Relaxed structures: Nb2VN3

A uniaxial stress strained Nb2VN3 along [001]. Positive strain is tensile. Indices refer to the conventional cell of the ordered crystal (Cm). On the hexagonal axes of the simpler crystal in which V and Nb aren't told apart, [001] is of the type <10-11>. The atoms and the rest of the lattice relaxed, so that the only stress is the imposed one.

Nb2VN3 (Cm), relaxed in PBE (VASP):
{"group": "Cm", "cell": {"a": 7.531, "b": 2.907, "c": 5.743, "beta": 102.52}, "sites": [["N", "2a", 0.1105, 0, 0.773], ["N", "2a", 0.2741, 0.5, 0.4428], ["N", "2a", 0.448, 0, 0.1191], ["Nb", "2a", 0.2232, 0.5, 0.0623], ["Nb", "2a", 0.3879, 0, 0.7155], ["V", "2a", 0.0563, 0, 0.3873]]}

Nb2VN3 (Cm), +1% uniaxial strain along [001], relaxed in PBE (VASP):
{"group": "Cm", "cell": {"a": 7.523, "b": 2.899, "c": 5.801, "beta": 102.69}, "sites": [["N", "2a", 0.1106, 0, 0.7734], ["N", "2a", 0.2742, 0.5, 0.4421], ["N", "2a", 0.4481, 0, 0.1191], ["Nb", "2a", 0.2232, 0.5, 0.0626], ["Nb", "2a", 0.3877, 0, 0.7156], ["V", "2a", 0.0562, 0, 0.3872]]}

Nb2VN3 (Cm), +2% uniaxial strain along [001], relaxed in PBE (VASP):
{"group": "Cm", "cell": {"a": 7.513, "b": 2.892, "c": 5.858, "beta": 102.86}, "sites": [["N", "2a", 0.1107, 0, 0.774], ["N", "2a", 0.2743, 0.5, 0.4415], ["N", "2a", 0.4482, 0, 0.1193], ["Nb", "2a", 0.2231, 0.5, 0.0628], ["Nb", "2a", 0.3874, 0, 0.7155], ["V", "2a", 0.0562, 0, 0.387]]}

Nb2VN3 (Cm), +3% uniaxial strain along [001], relaxed in PBE (VASP):
{"group": "Cm", "cell": {"a": 7.503, "b": 2.885, "c": 5.916, "beta": 103.01}, "sites": [["N", "2a", 0.1109, 0, 0.7747], ["N", "2a", 0.2745, 0.5, 0.4409], ["N", "2a", 0.4484, 0, 0.1196], ["Nb", "2a", 0.2231, 0.5, 0.0629], ["Nb", "2a", 0.3871, 0, 0.7153], ["V", "2a", 0.0562, 0, 0.3866]]}

Nb2VN3 (Cm), +3% uniaxial strain along [001], other dimensions held, relaxed in PBE (VASP):
{"group": "Cm", "cell": {"a": 7.542, "b": 2.907, "c": 5.916, "beta": 102.88}, "sites": [["N", "2a", 0.1107, 0, 0.7747], ["N", "2a", 0.2746, 0.5, 0.4413], ["N", "2a", 0.4481, 0, 0.1191], ["Nb", "2a", 0.2231, 0.5, 0.0629], ["Nb", "2a", 0.3872, 0, 0.7154], ["V", "2a", 0.0563, 0, 0.3866]]}
